Relaxed structures: CaO

In CaO, a fraction x of the Ca atoms was replaced by Zn. Every composition used one cell of 8 atoms with 4 of these sites, and the atoms and the lattice relaxed.

Ca3ZnO4 (Pm-3m), unstable to distortion according to a learned potential, relaxed in PBEsol (VASP):
{"group": "Pm-3m", "cell": {"a": 4.667}, "sites": [["Ca", "3c", 0, 0.5, 0.5], ["O", "1b", 0.5, 0.5, 0.5], ["O", "3d", 0, 0, 0.5], ["Zn", "1a", 0, 0, 0]]}

Ca3ZnO4 (Pm-3m), unstable to distortion according to a learned potential, relaxed in LDA (GPAW):
{"group": "Pm-3m", "cell": {"a": 4.609}, "sites": [["Ca", "3c", 0, 0.5, 0.5], ["O", "1b", 0.5, 0.5, 0.5], ["O", "3d", 0, 0, 0.5], ["Zn", "1a", 0, 0, 0]]}

Ca3ZnO4 (Pm-3m), unstable to distortion according to a learned potential, relaxed in AM05 (SIESTA):
{"group": "Pm-3m", "cell": {"a": 4.678}, "sites": [["Ca", "3c", 0, 0.5, 0.5], ["O", "1b", 0.5, 0.5, 0.5], ["O", "3d", 0, 0, 0.5], ["Zn", "1a", 0, 0, 0]]}

CaZnO2 (P4/mmm), relaxed in PBEsol (VASP):
{"group": "P4/mmm", "cell": {"a": 3.222, "c": 4.524}, "sites": [["Ca", "1d", 0.5, 0.5, 0.5], ["O", "1b", 0, 0, 0.5], ["O", "1c", 0.5, 0.5, 0], ["Zn", "1a", 0, 0, 0]]}

CaZnO2 (P4/mmm), relaxed in LDA (GPAW):
{"group": "P4/mmm", "cell": {"a": 3.179, "c": 4.463}, "sites": [["Ca", "1d", 0.5, 0.5, 0.5], ["O", "1b", 0, 0, 0.5], ["O", "1c", 0.5, 0.5, 0], ["Zn", "1a", 0, 0, 0]]}

CaZnO2 (P4/mmm), relaxed in AM05 (SIESTA):
{"group": "P4/mmm", "cell": {"a": 3.225, "c": 4.539}, "sites": [["Ca", "1d", 0.5, 0.5, 0.5], ["O", "1b", 0, 0, 0.5], ["O", "1c", 0.5, 0.5, 0], ["Zn", "1a", 0, 0, 0]]}

CaZn3O4 (Pm-3m), unstable to distortion according to a learned potential, relaxed in LDA (GPAW):
{"group": "Pm-3m", "cell": {"a": 4.35}, "sites": [["Ca", "1b", 0.5, 0.5, 0.5], ["O", "1a", 0, 0, 0], ["O", "3c", 0, 0.5, 0.5], ["Zn", "3d", 0, 0, 0.5]]}

CaZn3O4 (Pm-3m), unstable to distortion according to a learned potential, relaxed in AM05 (SIESTA):
{"group": "Pm-3m", "cell": {"a": 4.41}, "sites": [["Ca", "1b", 0.5, 0.5, 0.5], ["O", "1a", 0, 0, 0], ["O", "3c", 0, 0.5, 0.5], ["Zn", "3d", 0, 0, 0.5]]}

ZnO (Fm-3m), relaxed in AM05 (SIESTA):
{"group": "Fm-3m", "cell": {"a": 4.259}, "sites": [["O", "4b", 0, 0, 0.5], ["Zn", "4a", 0, 0, 0]]}
